Relaxed structures: Mo2SeTe3

One point defect at a time was put into Mo2SeTe3: Te vacancy (site 1 of 3); Te vacancy (site 3 of 3). The perfect cell has 24 atoms. Its lattice was held, and the atoms relaxed.

Mo2SeTe3 (P3m1), relaxed in r2SCAN+rVV10:
{"group": "P3m1", "cell": {"a": 3.481, "c": 13.901}, "sites": [["Mo", "1a", 0, 0, 0.7549], ["Mo", "1c", "2/3", "1/3", 0.2391], ["Se", "1a", 0, 0, 0.125], ["Te", "1a", 0, 0, 0.3708], ["Te", "1c", "2/3", "1/3", 0.6244], ["Te", "1c", "2/3", "1/3", 0.8858]]}

A neutral Te vacancy (site 1 of 3) in Mo2SeTe3 (P3m1), 24-atom cell, relaxed in r2SCAN+rVV10:
{"group": "P3m1", "cell": {"a": 6.961, "c": 13.901}, "sites": [["Mo", "1a", 0, 0, 0.7618], ["Mo", "1c", "2/3", "1/3", 0.2437], ["Mo", "3d", 0.0001, 0.5, 0.7625], ["Mo", "3d", 0.1578, 0.3155, 0.2446], ["Se", "1c", "2/3", "1/3", 0.8765], ["Se", "3d", 0.1662, 0.3325, 0.8763], ["Te", "1a", 0, 0, 0.38], ["Te", "1c", "2/3", "1/3", 0.6307], ["Te", "3d", 0.0067, 0.5033, 0.3716], ["Te", "3d", 0.167, 0.3339, 0.6306], ["Te", "3d", 0.5002, 0.0003, 0.1139]]}

A neutral Te vacancy (site 1 of 3) in Mo2SeTe3 (P3m1), 24-atom cell, relaxed in rVV10:
{"group": "P3m1", "cell": {"a": 7.074, "c": 13.949}, "sites": [["Mo", "1a", 0, 0, 0.7622], ["Mo", "1c", "2/3", "1/3", 0.243], ["Mo", "3d", 0.0001, 0.5001, 0.7629], ["Mo", "3d", 0.157, 0.3139, 0.244], ["Se", "1c", "2/3", "1/3", 0.8784], ["Se", "3d", 0.1662, 0.3324, 0.8783], ["Te", "1a", 0, 0, 0.382], ["Te", "1c", "2/3", "1/3", 0.6293], ["Te", "3d", 0.0062, 0.5031, 0.3726], ["Te", "3d", 0.167, 0.334, 0.6291], ["Te", "3d", 0.5, 0.0001, 0.1118]]}

A neutral Te vacancy (site 3 of 3) in Mo2SeTe3 (P3m1), 24-atom cell, spin-polarized, relaxed in r2SCAN+rVV10:
{"group": "P3m1", "cell": {"a": 6.961, "c": 13.901}, "sites": [["Mo", "1a", 0, 0, 0.7618], ["Mo", "1c", "2/3", "1/3", 0.245], ["Mo", "3d", 0.1668, 0.3336, 0.2455], ["Mo", "3d", 0.5048, 0.0096, 0.7615], ["Se", "1c", "2/3", "1/3", 0.8756], ["Se", "3d", 0.1702, 0.3404, 0.874], ["Te", "1a", 0, 0, 0.1147], ["Te", "1a", 0, 0, 0.376], ["Te", "3d", 0.0003, 0.5001, 0.1145], ["Te", "3d", 0.166, 0.3319, 0.6297], ["Te", "3d", 0.5004, 0.0008, 0.3762]]}

A neutral Te vacancy (site 3 of 3) in Mo2SeTe3 (P3m1), 24-atom cell, spin-polarized, relaxed in rVV10:
{"group": "P3m1", "cell": {"a": 7.074, "c": 13.949}, "sites": [["Mo", "1a", 0, 0, 0.7615], ["Mo", "1c", "2/3", "1/3", 0.2452], ["Mo", "3d", 0.1669, 0.3338, 0.2457], ["Mo", "3d", 0.5053, 0.0105, 0.7611], ["Se", "1c", "2/3", "1/3", 0.8773], ["Se", "3d", 0.1701, 0.3402, 0.8752], ["Te", "1a", 0, 0, 0.1132], ["Te", "1a", 0, 0, 0.3778], ["Te", "3d", 0.0003, 0.5001, 0.1129], ["Te", "3d", 0.166, 0.3321, 0.6277], ["Te", "3d", 0.5005, 0.0009, 0.3782]]}
